Relaxed structures: Cs2CuInCl6

In Cs2CuInCl6, every In atom was replaced by Al, Y or Bi. Each began in the structure of Cs2CuInCl6, and the atoms and the lattice relaxed within its symmetry.

Cs2CuInCl6 (Fm-3m), unstable to distortion according to a learned potential, relaxed in PBEsol:
{"group": "Fm-3m", "cell": {"a": 10.101}, "sites": [["Cl", "24e", 0, 0, 0.2542], ["Cs", "8c", 0.25, 0.25, 0.25], ["Cu", "4b", 0, 0, 0.5], ["In", "4a", 0, 0, 0]]}

Cs2CuAlCl6 (Fm-3m), unstable to distortion according to a learned potential, relaxed in PBEsol:
{"group": "Fm-3m", "cell": {"a": 9.836}, "sites": [["Al", "4a", 0, 0, 0], ["Cl", "24e", 0, 0, 0.2406], ["Cs", "8c", 0.25, 0.25, 0.25], ["Cu", "4b", 0, 0, 0.5]]}

Cs2CuYCl6 (Fm-3m), unstable to distortion according to a learned potential, relaxed in PBEsol:
{"group": "Fm-3m", "cell": {"a": 10.257}, "sites": [["Cl", "24e", 0, 0, 0.2552], ["Cs", "8c", 0.25, 0.25, 0.25], ["Cu", "4b", 0, 0, 0.5], ["Y", "4a", 0, 0, 0]]}

Cs2CuBiCl6 (Fm-3m), unstable to distortion according to a learned potential, relaxed in PBEsol:
{"group": "Fm-3m", "cell": {"a": 10.365}, "sites": [["Bi", "4a", 0, 0, 0], ["Cl", "24e", 0, 0, 0.2623], ["Cs", "8c", 0.25, 0.25, 0.25], ["Cu", "4b", 0, 0, 0.5]]}

Cs2CuBiCl6 (Fm-3m), held on the lattice of Cs2CuInCl6, relaxed in PBEsol:
{"group": "Fm-3m", "cell": {"a": 10.101}, "sites": [["Bi", "4a", 0, 0, 0], ["Cl", "24e", 0, 0, 0.2637], ["Cs", "8c", 0.25, 0.25, 0.25], ["Cu", "4b", 0, 0, 0.5]]}
